Crystal record: Pt5Cu (P-6m2)

Pt5Cu was built from Ni5Cu (P-6m2) by replacing Ni by Pt.

PBEsol: plane-wave DFT, gave the structure
HSE06: hybrid DFT, at the PBEsol geometry
PET-OMat-S: machine-learned potential, relaxed for itself
r2SCAN: meta-GGA DFT, relaxed for itself

Computing times, on virtual CPUs of a shared AMD EPYC server
Method | k-points | One run
PBEsol | 18×18×3 | 48 s on 1 CPU
r2SCAN | 18×18×3 | 40 s on 1 CPU
HSE06 | 15×15×3 | 60 s on 8 CPUs
HISS | 15×15×3 | 87 s on 8 CPUs
PET-OMat-S | n/a | under 1 s on 1 CPU
One run is the wall time to compute the 6-atom cell from scratch, at fixed geometry with those k-points, plus any analysis of its bands, orbitals and charges, which differs between methods.

A machine-learned potential finds that this structure, once disturbed, distorts and gains at least 20 meV per atom. HSE06 tends to make a metal's bands too wide and its moments too large, so a GGA is often nearer to measurement. The density of states is a broadened average over interpolated bands, and can be 20% or more from the value at the Fermi level itself.

The crystal is hexagonal (P-6m2). Its primitive cell in POSCAR format:
Pt5Cu
1.0
1.3561 -2.3488 0
1.3561 2.3488 0
0 0 13.7322
Pt Cu
5 1
Direct
0 0 0
0 0 0.3459
0 0 0.6541
0.3333 0.6667 0.1722
0.3333 0.6667 0.8278
0.3333 0.6667 0.5

Method | Formation energy (eV/atom) | Volume per atom (Å³) | Density of states at E_F (states/eV per atom)
PBEsol | −0.004 | 14.58 | 1.31
HSE06 | n/a | n/a | 0.83
PET-OMat-S | −0.015 | 15.13 | n/a
r2SCAN | −0.018 | 14.84 | 1.17

It has no band gap in PBEsol, and the states at the Fermi level are mainly Pt d. It has none in HSE06 or HISS either.

At 0 K, PET-OMat-S finds a vibration that is very soft or unstable.